Relaxed structures: SrHfSb2Te2

In SrHfSb2Te2, every Te atom was replaced by S or Se. Each began in the structure of SrHfSb2Te2, and the atoms and the lattice relaxed within its symmetry.

SrHfSb2Te2 (P4mm), relaxed in WC (ABINIT):
{"group": "P4mm", "cell": {"a": 4.229, "c": 9.284}, "sites": [["Hf", "1b", 0.5, 0.5, 0.2675], ["Sb", "2c", 0, 0.5, 0.027], ["Sr", "1a", 0, 0, 0.7246], ["Te", "1a", 0, 0, 0.3668], ["Te", "1b", 0.5, 0.5, 0.5872]]}

SrHfSb2Te2 (P4mm), relaxed in r2SCAN (GPAW):
{"group": "P4mm", "cell": {"a": 4.273, "c": 9.417}, "sites": [["Hf", "1b", 0.5, 0.5, 0.2681], ["Sb", "2c", 0, 0.5, 0.0286], ["Sr", "1a", 0, 0, 0.7225], ["Te", "1a", 0, 0, 0.3649], ["Te", "1b", 0.5, 0.5, 0.5874]]}

SrHfSb2Te2 (P4mm), relaxed in PBE (SIESTA):
{"group": "P4mm", "cell": {"a": 4.309, "c": 9.418}, "sites": [["Hf", "1b", 0.5, 0.5, 0.2678], ["Sb", "2c", 0, 0.5, 0.0279], ["Sr", "1a", 0, 0, 0.7231], ["Te", "1a", 0, 0, 0.3656], ["Te", "1b", 0.5, 0.5, 0.5877]]}

SrHfSb2Se2 (P4mm), unstable to distortion according to a learned potential, relaxed in r2SCAN (GPAW):
{"group": "P4mm", "cell": {"a": 4.123, "c": 9.092}, "sites": [["Hf", "1b", 0.5, 0.5, 0.2941], ["Sb", "2c", 0, 0.5, 0.0268], ["Se", "1a", 0, 0, 0.3638], ["Se", "1b", 0.5, 0.5, 0.5907], ["Sr", "1a", 0, 0, 0.6978]]}

SrHfSb2Se2 (P4mm), unstable to distortion according to a learned potential, relaxed in PBE (SIESTA):
{"group": "P4mm", "cell": {"a": 4.174, "c": 9.103}, "sites": [["Hf", "1b", 0.5, 0.5, 0.295], ["Sb", "2c", 0, 0.5, 0.027], ["Se", "1a", 0, 0, 0.3637], ["Se", "1b", 0.5, 0.5, 0.5913], ["Sr", "1a", 0, 0, 0.696]]}

SrHfSb2Se2 (P4mm), held on the lattice of SrHfSb2Te2, relaxed in PBEsol (VASP):
{"group": "P4mm", "cell": {"a": 4.225, "c": 9.279}, "sites": [["Hf", "1b", 0.5, 0.5, 0.295], ["Sb", "2c", 0, 0.5, 0.0346], ["Se", "1a", 0, 0, 0.362], ["Se", "1b", 0.5, 0.5, 0.5853], ["Sr", "1a", 0, 0, 0.6886]]}
